Relaxed structures: CoSi

A uniaxial stress strained CoSi along [001]. Positive strain is tensile. The atoms and the rest of the lattice relaxed, so that the only stress is the imposed one.

CoSi (Pm-3m), -0.5% uniaxial strain along [001], spin-polarized, relaxed in PBEsol (VASP):
{"group": "P4/mmm", "cell": {"a": 2.761, "c": 2.74}, "sites": [["Co", "1a", 0, 0, 0], ["Si", "1d", 0.5, 0.5, 0.5]]}

CoSi (Pm-3m), -0.5% uniaxial strain along [001], spin-polarized, relaxed in MS0 (VASP):
{"group": "P4/mmm", "cell": {"a": 2.769, "c": 2.751}, "sites": [["Co", "1a", 0, 0, 0], ["Si", "1d", 0.5, 0.5, 0.5]]}

CoSi (Pm-3m), -0.5% uniaxial strain along [001], spin-polarized, relaxed in r2SCAN (our DFT code):
{"group": "P4/mmm", "cell": {"a": 2.767, "c": 2.749}, "sites": [["Co", "1a", 0, 0, 0], ["Si", "1d", 0.5, 0.5, 0.5]]}

CoSi (Pm-3m), -0.5% uniaxial strain along [001], spin-polarized, relaxed in HSE06 (our DFT code):
{"group": "P4/mmm", "cell": {"a": 2.767, "c": 2.748}, "sites": [["Co", "1a", 0, 0, 0], ["Si", "1d", 0.5, 0.5, 0.5]]}

CoSi (Pm-3m), -0.5% uniaxial strain along [001], spin-polarized, relaxed in HSE12s (our DFT code):
{"group": "P4/mmm", "cell": {"a": 2.763, "c": 2.744}, "sites": [["Co", "1a", 0, 0, 0], ["Si", "1d", 0.5, 0.5, 0.5]]}

CoSi (Pm-3m), -0.5% uniaxial strain along [001], spin-polarized, relaxed in LDA (CP2K):
{"group": "P4/mmm", "cell": {"a": 2.738, "c": 2.717}, "sites": [["Co", "1a", 0, 0, 0], ["Si", "1d", 0.5, 0.5, 0.5]]}

CoSi (Pm-3m), +0.5% uniaxial strain along [001], spin-polarized, relaxed in PBEsol (VASP):
{"group": "P4/mmm", "cell": {"a": 2.745, "c": 2.767}, "sites": [["Co", "1a", 0, 0, 0], ["Si", "1d", 0.5, 0.5, 0.5]]}

CoSi (Pm-3m), +0.5% uniaxial strain along [001], spin-polarized, relaxed in MS0 (VASP):
{"group": "P4/mmm", "cell": {"a": 2.761, "c": 2.779}, "sites": [["Co", "1a", 0, 0, 0], ["Si", "1d", 0.5, 0.5, 0.5]]}

CoSi (Pm-3m), +0.5% uniaxial strain along [001], spin-polarized, relaxed in r2SCAN (our DFT code):
{"group": "P4/mmm", "cell": {"a": 2.759, "c": 2.777}, "sites": [["Co", "1a", 0, 0, 0], ["Si", "1d", 0.5, 0.5, 0.5]]}

CoSi (Pm-3m), +0.5% uniaxial strain along [001], spin-polarized, relaxed in HSE06 (our DFT code):
{"group": "P4/mmm", "cell": {"a": 2.757, "c": 2.776}, "sites": [["Co", "1a", 0, 0, 0], ["Si", "1d", 0.5, 0.5, 0.5]]}

CoSi (Pm-3m), +0.5% uniaxial strain along [001], spin-polarized, relaxed in HSE12s (our DFT code):
{"group": "P4/mmm", "cell": {"a": 2.753, "c": 2.772}, "sites": [["Co", "1a", 0, 0, 0], ["Si", "1d", 0.5, 0.5, 0.5]]}

CoSi (Pm-3m), +0.5% uniaxial strain along [001], spin-polarized, relaxed in LDA (CP2K):
{"group": "P4/mmm", "cell": {"a": 2.724, "c": 2.745}, "sites": [["Co", "1a", 0, 0, 0], ["Si", "1d", 0.5, 0.5, 0.5]]}

CoSi (Pm-3m), +1% uniaxial strain along [001], spin-polarized, relaxed in PBEsol (VASP):
{"group": "P4/mmm", "cell": {"a": 2.737, "c": 2.781}, "sites": [["Co", "1a", 0, 0, 0], ["Si", "1d", 0.5, 0.5, 0.5]]}

CoSi (Pm-3m), +1% uniaxial strain along [001], spin-polarized, relaxed in LDA (our DFT code):
{"group": "P4/mmm", "cell": {"a": 2.712, "c": 2.753}, "sites": [["Co", "1a", 0, 0, 0], ["Si", "1d", 0.5, 0.5, 0.5]]}

CoSi (Pm-3m), +1% uniaxial strain along [001], spin-polarized, relaxed in MS0 (VASP):
{"group": "P4/mmm", "cell": {"a": 2.757, "c": 2.793}, "sites": [["Co", "1a", 0, 0, 0], ["Si", "1d", 0.5, 0.5, 0.5]]}

CoSi (Pm-3m), +1% uniaxial strain along [001], spin-polarized, relaxed in r2SCAN (our DFT code):
{"group": "P4/mmm", "cell": {"a": 2.754, "c": 2.791}, "sites": [["Co", "1a", 0, 0, 0], ["Si", "1d", 0.5, 0.5, 0.5]]}

CoSi (Pm-3m), +1% uniaxial strain along [001], spin-polarized, relaxed in HSE06 (our DFT code):
{"group": "P4/mmm", "cell": {"a": 2.752, "c": 2.79}, "sites": [["Co", "1a", 0, 0, 0], ["Si", "1d", 0.5, 0.5, 0.5]]}

CoSi (Pm-3m), +1% uniaxial strain along [001], spin-polarized, relaxed in HSE12s (our DFT code):
{"group": "P4/mmm", "cell": {"a": 2.748, "c": 2.786}, "sites": [["Co", "1a", 0, 0, 0], ["Si", "1d", 0.5, 0.5, 0.5]]}

CoSi (Pm-3m), +1% uniaxial strain along [001], other dimensions held, spin-polarized, relaxed in PBEsol (VASP):
{"group": "P4/mmm", "cell": {"a": 2.753, "c": 2.781}, "sites": [["Co", "1a", 0, 0, 0], ["Si", "1d", 0.5, 0.5, 0.5]]}

CoSi (Pm-3m), +1% uniaxial strain along [001], other dimensions held, spin-polarized, relaxed in MS0 (VASP):
{"group": "P4/mmm", "cell": {"a": 2.765, "c": 2.793}, "sites": [["Co", "1a", 0, 0, 0], ["Si", "1d", 0.5, 0.5, 0.5]]}

CoSi (Pm-3m), +1% uniaxial strain along [001], other dimensions held, spin-polarized, relaxed in r2SCAN (our DFT code):
{"group": "P4/mmm", "cell": {"a": 2.763, "c": 2.791}, "sites": [["Co", "1a", 0, 0, 0], ["Si", "1d", 0.5, 0.5, 0.5]]}

CoSi (Pm-3m), +1% uniaxial strain along [001], other dimensions held, spin-polarized, relaxed in HSE06 (our DFT code):
{"group": "P4/mmm", "cell": {"a": 2.762, "c": 2.79}, "sites": [["Co", "1a", 0, 0, 0], ["Si", "1d", 0.5, 0.5, 0.5]]}

CoSi (Pm-3m), +1% uniaxial strain along [001], other dimensions held, spin-polarized, relaxed in HSE12s (our DFT code):
{"group": "P4/mmm", "cell": {"a": 2.758, "c": 2.786}, "sites": [["Co", "1a", 0, 0, 0], ["Si", "1d", 0.5, 0.5, 0.5]]}

CoSi (Pm-3m), +1% uniaxial strain along [001], other dimensions held, spin-polarized, relaxed in LDA (CP2K):
{"group": "P4/mmm", "cell": {"a": 2.731, "c": 2.758}, "sites": [["Co", "1a", 0, 0, 0], ["Si", "1d", 0.5, 0.5, 0.5]]}
